Relaxed structures: PtNiSi2

The amount of Au in PtNiSi2 was varied, by putting it in place of one Pt atom in cells of 32 and 16 atoms. In each cell the atoms and the lattice relaxed.

Au substituting for Pt in PtNiSi2 (P4mm), 12.5% Au, relaxed in PBEsol (VASP):
{"group": "I4mm", "cell": {"a": 9.266, "c": 9.716}, "sites": [["Au", "2a", 0, 0, 0.324], ["Ni", "8d", 0, 0.2493, 0.1619], ["Ni", "8d", 0, 0.2502, 0.6641], ["Pt", "2a", 0, 0, 0.827], ["Pt", "4b", 0, 0.5, 0.3283], ["Pt", "8c", 0.2482, 0.2482, 0.3307], ["Si", "2a", 0, 0, 0.0754], ["Si", "2a", 0, 0, 0.5819], ["Si", "4b", 0, 0.5, 0.0818], ["Si", "8c", 0.2491, 0.2491, 0.0829], ["Si", "8d", 0, 0.2496, 0.9245], ["Si", "8d", 0, 0.2561, 0.4289]]}

Au substituting for Pt in PtNiSi2 (P4mm), 25% Au, relaxed in PBEsol (VASP):
{"group": "I4mm", "cell": {"a": 6.565, "c": 9.751}, "sites": [["Au", "2a", 0, 0, 0.3237], ["Ni", "8c", 0.2497, 0.2497, 0.6628], ["Pt", "2a", 0, 0, 0.826], ["Pt", "4b", 0, 0.5, 0.3319], ["Si", "2a", 0, 0, 0.0767], ["Si", "2a", 0, 0, 0.5809], ["Si", "4b", 0, 0.5, 0.084], ["Si", "8c", 0.2449, 0.2449, 0.9275]]}
